Computed properties of Ge2Bi2STe4 (Cm)

This crystal was derived from Ge2Sb2STe4 (Cm; itself made from Ge2Sb2Te5 by substitution) by replacing Sb by Bi.

We optimised the atoms and lattice with plane-wave PBE in VASP, keeping the symmetry. For comparison we relaxed it with the machine-learned potential PET-OMAD-S.

Computing times, on virtual CPUs of a shared server
Method | k-points | One run
PBE (VASP) | 6×6×5 | 3.9 min on 8 CPUs
r2SCAN (VASP) | 6×6×5 | 6.5 min on 8 CPUs
PET-OMAD-S | n/a | under 1 s on 1 CPU
One run is the wall time to compute the 9-atom cell from scratch, at fixed geometry with those k-points, plus any analysis of its bands, orbitals and charges, which differs between methods.

A machine-learned potential finds that this structure, once disturbed, distorts and gains at least 33 meV per atom. Spin-orbit coupling is left out of the properties listed below, though the crystal holds Bi and Te. The formation energy's elemental references include the S8 molecule.

Band gap (eV): PBE gives 0.25
Formation energy (eV/atom): PBE gives −0.116, PET-OMAD-S gives −0.122
Volume per atom (Å³): PBE gives 32.39, PET-OMAD-S gives 29.91

The PBE gap is so narrow that the bands may be crossed or inverted.

At 0 K, PET-OMAD-S finds it unstable, with imaginary vibration at the zone centre (down to 137i cm⁻¹).

data_Ge2Bi2STe4
_symmetry_space_group_name_H-M 'Cm'
_symmetry_Int_Tables_number 8
_cell_length_a 13.489
_cell_length_b 6.17
_cell_length_c 9.697
_cell_angle_alpha 90
_cell_angle_beta 133.75
_cell_angle_gamma 90
loop_
_atom_site_label
_atom_site_fract_x
_atom_site_fract_y
_atom_site_fract_z
S1 0.0142 0 0.042
Ge1 0.49 0 0.9816
Ge2 0.0778 0 0.3371
Bi1 0.6892 0 0.791
Bi2 0.2999 0 0.1995
Te1 0.8101 0 0.2143
Te2 0.4045 0 0.627
Te3 0.6008 0 0.3968
Te4 0.2134 0 0.8107